Relaxed structures: HfPtSi4

In HfPtSi4 at 4 GPa, every Pt atom was replaced by Co, Ru or Pd. Each began in the structure of HfPtSi4, and the atoms and the lattice relaxed at 4 GPa within its symmetry.

HfPtSi4 (Amm2), at 4 GPa, relaxed in r2SCAN+SOC (VASP):
{"group": "Amm2", "cell": {"a": 4.23, "b": 3.512, "c": 11.932}, "sites": [["Hf", "2b", 0.5, 0, 0.0971], ["Pt", "2a", 0, 0, 0.9023], ["Si", "2a", 0, 0, 0.2442], ["Si", "2a", 0, 0, 0.561], ["Si", "2b", 0.5, 0, 0.4216], ["Si", "2b", 0.5, 0, 0.7738]]}

HfCoSi4 (Amm2), at 4 GPa, relaxed in PBE (VASP):
{"group": "Amm2", "cell": {"a": 3.643, "b": 3.542, "c": 12.819}, "sites": [["Co", "2a", 0, 0, 0.1051], ["Hf", "2b", 0.5, 0, 0.8958], ["Si", "2a", 0, 0, 0.4565], ["Si", "2a", 0, 0, 0.7343], ["Si", "2b", 0.5, 0, 0.2304], ["Si", "2b", 0.5, 0, 0.5778]]}

HfPdSi4 (Amm2), at 4 GPa, relaxed in PBE (VASP):
{"group": "Amm2", "cell": {"a": 3.612, "b": 3.896, "c": 12.896}, "sites": [["Hf", "2b", 0.5, 0, 0.9001], ["Pd", "2a", 0, 0, 0.1091], ["Si", "2a", 0, 0, 0.4348], ["Si", "2a", 0, 0, 0.7384], ["Si", "2b", 0.5, 0, 0.2487], ["Si", "2b", 0.5, 0, 0.569]]}
